Relaxed structures: Co2GeSi

Films of Co2GeSi with (001) faces were cut to different thicknesses. Each has the bulk's composition, and bare surfaces. The in-plane lattice was held at the bulk's, and all atoms relaxed.

The (001) surface of Co2GeSi (P21), 4.5 Å film, relaxed in PBEsol (GPAW):
8
Lattice="4.4847 0 0 0 4.4863 0 0 0 16.643" pbc="T T F"
Ge 1.347 0.618 6.478
Co 0.733 2.874 6.87
Si 3.627 1.605 7.715
Co 2.934 3.875 7.797
Co 1.592 1.632 8.846
Si 0.9 3.848 8.928
Co 3.794 0.631 9.773
Ge 3.179 2.862 10.165

The (001) surface of Co2GeSi (P21), 9.0 Å film, relaxed in PBEsol (GPAW):
16
Lattice="4.4847 0 0 0 4.4863 0 0 0 21.1287" pbc="T T F"
Ge 1.419 0.593 6.408
Co 0.767 2.81 6.766
Si 3.722 1.568 7.797
Co 2.944 3.875 7.871
Si 0.747 3.817 8.729
Co 1.661 1.613 8.814
Co 3.897 0.686 10.029
Ge 3.019 2.984 10.127
Ge 1.55 0.741 11.002
Co 0.672 2.929 11.1
Co 2.907 3.856 12.314
Si 3.821 1.573 12.4
Co 1.624 1.631 13.258
Si 0.847 3.811 13.332
Co 3.802 0.567 14.363
Ge 3.149 2.836 14.721

The (001) surface of Co2GeSi (P21), 13.5 Å film, relaxed in PBEsol (GPAW):
24
Lattice="4.4847 0 0 0 4.4863 0 0 0 25.6144" pbc="T T F"
Ge 1.426 0.586 6.403
Co 0.761 2.8 6.756
Si 3.719 1.557 7.791
Co 2.939 3.862 7.863
Si 0.744 3.81 8.716
Co 1.655 1.614 8.807
Co 3.898 0.675 10.022
Ge 3.016 2.976 10.126
Ge 1.567 0.72 10.986
Co 0.669 2.901 11.069
Co 2.955 3.871 12.343
Si 3.844 1.547 12.411
Si 0.766 3.79 13.203
Co 1.655 1.628 13.272
Co 3.941 0.658 14.546
Ge 3.043 2.963 14.629
Ge 1.594 0.733 15.488
Co 0.712 2.918 15.592
Co 2.955 3.857 16.808
Si 3.867 1.567 16.898
Co 1.672 1.619 17.752
Si 0.892 3.8 17.823
Co 3.85 0.557 18.858
Ge 3.185 2.829 19.212
